Relaxed structures: SnSSe

The amount of Cl in a sheet of SnSSe was varied, by putting it in place of one S atom in cells of 36, 21 and 12 atoms. In each cell the atoms and the in-plane lattice relaxed.

Cl substituting for S in a sheet of SnSSe, 8.33% Cl, relaxed in PBEsol (VASP):
36
Lattice="11.2135 6.4741 0 -11.2135 6.4741 0 0 0 16.0728" pbc="T T F"
Se -5.547 5.361 6.455
Se -1.848 5.394 6.507
Se 5.586 5.394 6.507
Se 9.285 5.361 6.455
Se 1.869 5.464 6.455
Se -3.749 8.615 6.507
Se 7.487 8.615 6.507
Se -0.01 8.651 6.507
Se 3.748 8.651 6.507
Se 0.038 2.136 6.553
Se 3.7 2.136 6.553
Se -9.345 5.439 6.553
Sn 1.869 3.377 8.045
Sn -7.355 6.404 8.045
Sn 11.092 6.404 8.045
Sn -1.87 3.238 8.129
Sn 5.608 3.238 8.129
Sn -3.713 6.465 8.115
Sn -0.004 6.5 8.115
Sn 3.742 6.5 8.115
Sn 7.451 6.465 8.115
Sn -1.89 9.695 8.115
Sn 1.869 9.709 8.129
Sn 5.627 9.695 8.115
Cl 1.869 1.079 9.639
S -7.451 4.34 9.565
S -3.741 4.318 9.576
S 0.033 4.325 9.565
S 3.705 4.325 9.565
S 7.478 4.318 9.576
S -5.615 7.52 9.565
S 9.353 7.52 9.565
S -1.869 7.553 9.579
S 1.869 7.55 9.576
S 5.607 7.553 9.579
S -0.025 10.814 9.565

Cl substituting for S in a sheet of SnSSe, 14.3% Cl, spin-polarized, relaxed in PBEsol (VASP):
21
Lattice="7.4934 6.4894 0 -9.3667 3.2447 0 0 0 16.0728" pbc="T T F"
Se -3.68 2.152 6.454
Se -1.873 5.408 6.524
Se 5.577 5.356 6.454
Se 1.85 5.472 6.454
Se 0.037 2.144 6.553
Se -5.655 5.385 6.553
Se -0.002 8.694 6.553
Sn -5.504 3.178 8.051
Sn -1.85 3.251 8.136
Sn 1.873 3.379 8.051
Sn 7.377 6.422 8.051
Sn -3.753 6.466 8.136
Sn -0.017 6.507 8.136
Sn 3.747 6.489 8.089
S -1.88 1.057 9.561
Cl -7.493 4.326 9.647
S -3.751 4.302 9.585
S 0.024 4.335 9.585
S 3.729 4.344 9.561
S -1.893 7.587 9.585
S 1.898 7.578 9.561

Cl substituting for S in a sheet of SnSSe, 25% Cl, relaxed in PBEsol (VASP):
12
Lattice="7.5339 0 0 -3.767 6.5246 0 0 0 16.0728" pbc="T T F"
Se 1.883 5.437 6.386
Se 0.003 2.173 6.549
Se 3.763 2.173 6.549
Se -1.883 5.441 6.549
Sn 1.883 3.356 8.053
Sn 0.081 6.478 8.053
Sn 3.686 6.478 8.053
Sn -1.883 3.262 8.161
S 5.65 1.061 9.571
S 0.023 4.363 9.571
S 3.744 4.363 9.571
Cl 1.883 1.087 9.668
